Relaxed structures: FeSnPb2O6

The Sn and Fe atoms of FeSnPb2O6 were arranged in different patterns on the sites that they share. All patterns used one cell of 20 atoms with 4 of these sites, and the atoms and the lattice relaxed.

FeSnPb2O6 (R-3), R-3 order with 100% unlike pairs, spin-polarized, relaxed in rVV10 (doubtful):
{"group": "R-3", "cell": {"a": 5.351, "c": 37.405}, "sites": [["Fe", "6c", 0, 0, 0.085], ["O", "18f", 0.0251, 0.6394, 0.7226], ["O", "18f", 0.0271, 0.3932, 0.7814], ["Pb", "6c", 0, 0, 0.1891], ["Pb", "6c", 0, 0, 0.3075], ["Sn", "6c", 0, 0, 0.4187]]}

FeSnPb2O6 (R-3), R-3 order with 0% unlike pairs, spin-polarized, relaxed in r2SCAN+rVV10:
{"group": "R-3", "cell": {"a": 5.275, "c": 38.604}, "sites": [["Fe", "6c", 0, 0, 0.167], ["O", "18f", 0.0006, 0.3791, 0.5268], ["O", "18f", 0.0015, 0.362, 0.0299], ["Pb", "6c", 0, 0, 0.0604], ["Pb", "6c", 0, 0, 0.4458], ["Sn", "6c", 0, 0, 0.333]]}

FeSnPb2O6 (R-3), R-3 order with 0% unlike pairs, spin-polarized, relaxed in rVV10 (doubtful):
{"group": "R-3", "cell": {"a": 5.341, "c": 37.696}, "sites": [["Fe", "6c", 0, 0, 0.1669], ["O", "18f", 0.0006, 0.615, 0.5266], ["O", "18f", 0.0026, 0.6365, 0.0317], ["Pb", "6c", 0, 0, 0.0632], ["Pb", "6c", 0, 0, 0.4453], ["Sn", "6c", 0, 0, 0.3327]]}
